Relaxed structures: BaO2

A uniaxial stress strained BaO2 along [100]. Positive strain is tensile. The atoms and the rest of the lattice relaxed, so that the only stress is the imposed one.

BaO2 (I4/mmm), relaxed in WC (GPAW):
{"group": "I4/mmm", "cell": {"a": 3.793, "c": 6.793}, "sites": [["Ba", "2a", 0, 0, 0], ["O", "4e", 0, 0, 0.3913]]}

BaO2 (I4/mmm), relaxed in optB88-vdW (CP2K):
{"group": "I4/mmm", "cell": {"a": 3.832, "c": 6.933}, "sites": [["Ba", "2a", 0, 0, 0], ["O", "4e", 0, 0, 0.3901]]}

BaO2 (I4/mmm), -1% uniaxial strain along [100], relaxed in PBEsol (VASP):
{"group": "Immm", "cell": {"a": 3.736, "b": 3.792, "c": 6.761}, "sites": [["Ba", "2a", 0, 0, 0], ["O", "4i", 0, 0, 0.3907]]}

BaO2 (I4/mmm), -1% uniaxial strain along [100], relaxed in WC (GPAW):
{"group": "Immm", "cell": {"a": 3.755, "b": 3.811, "c": 6.802}, "sites": [["Ba", "2a", 0, 0, 0], ["O", "4i", 0, 0, 0.3914]]}

BaO2 (I4/mmm), -1% uniaxial strain along [100], relaxed in optB88-vdW (CP2K):
{"group": "Immm", "cell": {"a": 3.794, "b": 3.85, "c": 6.941}, "sites": [["Ba", "2a", 0, 0, 0], ["O", "4i", 0, 0, 0.3902]]}

BaO2 (I4/mmm), +1% uniaxial strain along [100], relaxed in PBEsol (VASP):
{"group": "Immm", "cell": {"a": 3.755, "b": 3.811, "c": 6.743}, "sites": [["Ba", "2a", 0, 0, 0], ["O", "4i", 0, 0, 0.3904]]}

BaO2 (I4/mmm), +1% uniaxial strain along [100], relaxed in WC (GPAW):
{"group": "Immm", "cell": {"a": 3.775, "b": 3.83, "c": 6.785}, "sites": [["Ba", "2a", 0, 0, 0], ["O", "4i", 0, 0, 0.3912]]}

BaO2 (I4/mmm), +1% uniaxial strain along [100], relaxed in optB88-vdW (CP2K):
{"group": "Immm", "cell": {"a": 3.815, "b": 3.87, "c": 6.924}, "sites": [["Ba", "2a", 0, 0, 0], ["O", "4i", 0, 0, 0.39]]}

BaO2 (I4/mmm), +2% uniaxial strain along [100], relaxed in PBEsol (VASP):
{"group": "Immm", "cell": {"a": 3.738, "b": 3.849, "c": 6.732}, "sites": [["Ba", "2a", 0, 0, 0], ["O", "4i", 0, 0, 0.3903]]}

BaO2 (I4/mmm), +2% uniaxial strain along [100], relaxed in WC (GPAW):
{"group": "Immm", "cell": {"a": 3.758, "b": 3.868, "c": 6.775}, "sites": [["Ba", "2a", 0, 0, 0], ["O", "4i", 0, 0, 0.3911]]}

BaO2 (I4/mmm), +2% uniaxial strain along [100], relaxed in optB88-vdW (CP2K):
{"group": "Immm", "cell": {"a": 3.799, "b": 3.908, "c": 6.913}, "sites": [["Ba", "2a", 0, 0, 0], ["O", "4i", 0, 0, 0.3899]]}

BaO2 (I4/mmm), +2% uniaxial strain along [100], other dimensions held, relaxed in PBEsol (VASP):
{"group": "Immm", "cell": {"a": 3.773, "b": 3.849, "c": 6.752}, "sites": [["Ba", "2a", 0, 0, 0], ["O", "4i", 0, 0, 0.3905]]}

BaO2 (I4/mmm), +2% uniaxial strain along [100], other dimensions held, relaxed in WC (GPAW):
{"group": "Immm", "cell": {"a": 3.793, "b": 3.868, "c": 6.794}, "sites": [["Ba", "2a", 0, 0, 0], ["O", "4i", 0, 0, 0.3913]]}

BaO2 (I4/mmm), +2% uniaxial strain along [100], other dimensions held, relaxed in optB88-vdW (CP2K):
{"group": "Immm", "cell": {"a": 3.832, "b": 3.908, "c": 6.933}, "sites": [["Ba", "2a", 0, 0, 0], ["O", "4i", 0, 0, 0.3901]]}
